Relaxed structures: WHf2SiO8

Hydrostatic pressure was applied to WHf2SiO8. The atoms and the lattice relaxed at each pressure.

WHf2SiO8 (P3m1), unstable to distortion according to a learned potential, relaxed in PBEsol (Quantum ESPRESSO):
{"group": "P3m1", "cell": {"a": 5.9, "c": 10.137}, "sites": [["Hf", "1c", "2/3", "1/3", 0.5737], ["Hf", "1c", "2/3", "1/3", 0.9559], ["O", "1b", "1/3", "2/3", 0.224], ["O", "1c", "2/3", "1/3", 0.7674], ["O", "3d", 0.0077, 0.5038, 0.4896], ["O", "3d", 0.0303, 0.5151, 0.013], ["Si", "1b", "1/3", "2/3", 0.0621], ["W", "1b", "1/3", "2/3", 0.409]]}

WHf2SiO8 (P3m1), at 2 GPa, relaxed in PBEsol (Quantum ESPRESSO):
{"group": "P3m1", "cell": {"a": 5.843, "c": 10.127}, "sites": [["Hf", "1c", "2/3", "1/3", 0.575], ["Hf", "1c", "2/3", "1/3", 0.9553], ["O", "1b", "1/3", "2/3", 0.2236], ["O", "1c", "2/3", "1/3", 0.7674], ["O", "3d", 0.0075, 0.5037, 0.4894], ["O", "3d", 0.0298, 0.5149, 0.0134], ["Si", "1b", "1/3", "2/3", 0.0625], ["W", "1b", "1/3", "2/3", 0.4077]]}

WHf2SiO8 (P3m1), at 4 GPa, relaxed in PBEsol (Quantum ESPRESSO):
{"group": "P3m1", "cell": {"a": 5.784, "c": 10.135}, "sites": [["Hf", "1c", "2/3", "1/3", 0.5762], ["Hf", "1c", "2/3", "1/3", 0.9542], ["O", "1b", "1/3", "2/3", 0.2233], ["O", "1c", "2/3", "1/3", 0.7672], ["O", "3d", 0.0073, 0.5037, 0.4891], ["O", "3d", 0.0291, 0.5146, 0.0141], ["Si", "1b", "1/3", "2/3", 0.0632], ["W", "1b", "1/3", "2/3", 0.4063]]}

WHf2SiO8 (P3m1), at 8 GPa, relaxed in PBEsol (Quantum ESPRESSO):
{"group": "P3m1", "cell": {"a": 5.639, "c": 10.25}, "sites": [["Hf", "1c", "2/3", "1/3", 0.5792], ["Hf", "1c", "2/3", "1/3", 0.9499], ["O", "1b", "1/3", "2/3", 0.2232], ["O", "1c", "2/3", "1/3", 0.7659], ["O", "3d", 0.0065, 0.5032, 0.4872], ["O", "3d", 0.0262, 0.5131, 0.0171], ["Si", "1b", "1/3", "2/3", 0.0665], ["W", "1b", "1/3", "2/3", 0.4024]]}
